Relaxed structures: Zr2Ta3N5

In Zr2Ta3N5 at 20 GPa, every Zr atom was replaced by Ti or Mo. Each began in the structure of Zr2Ta3N5, and the atoms and the lattice relaxed at 20 GPa within its symmetry.

Zr2Ta3N5 (R-3m), at 20 GPa, relaxed in r2SCAN:
{"group": "R-3m", "cell": {"a": 3.105, "c": 37.825}, "sites": [["N", "3a", 0, 0, 0], ["N", "6c", 0, 0, 0.1986], ["N", "6c", 0, 0, 0.3971], ["Ta", "3b", 0, 0, 0.5], ["Ta", "6c", 0, 0, 0.3011], ["Zr", "6c", 0, 0, 0.0995]]}

Ti2Ta3N5 (R-3m), at 20 GPa, relaxed in r2SCAN:
{"group": "R-3m", "cell": {"a": 2.988, "c": 37.394}, "sites": [["N", "3a", 0, 0, 0], ["N", "6c", 0, 0, 0.2012], ["N", "6c", 0, 0, 0.4028], ["Ta", "3b", 0, 0, 0.5], ["Ta", "6c", 0, 0, 0.298], ["Ti", "6c", 0, 0, 0.1004]]}

Ti2Ta3N5 (R-3m), at 20 GPa, relaxed in PBEsol:
{"group": "R-3m", "cell": {"a": 2.98, "c": 37.019}, "sites": [["N", "3a", 0, 0, 0], ["N", "6c", 0, 0, 0.2012], ["N", "6c", 0, 0, 0.4027], ["Ta", "3b", 0, 0, 0.5], ["Ta", "6c", 0, 0, 0.2981], ["Ti", "6c", 0, 0, 0.1004]]}

Mo2Ta3N5 (R-3m), at 20 GPa, relaxed in r2SCAN:
{"group": "R-3m", "cell": {"a": 3.092, "c": 36.033}, "sites": [["Mo", "6c", 0, 0, 0.1023], ["N", "3a", 0, 0, 0], ["N", "6c", 0, 0, 0.1984], ["N", "6c", 0, 0, 0.3996], ["Ta", "3b", 0, 0, 0.5], ["Ta", "6c", 0, 0, 0.3007]]}

Mo2Ta3N5 (R-3m), at 20 GPa, relaxed in PBEsol:
{"group": "R-3m", "cell": {"a": 3.063, "c": 36.052}, "sites": [["Mo", "6c", 0, 0, 0.1015], ["N", "3a", 0, 0, 0], ["N", "6c", 0, 0, 0.1991], ["N", "6c", 0, 0, 0.4002], ["Ta", "3b", 0, 0, 0.5], ["Ta", "6c", 0, 0, 0.3001]]}
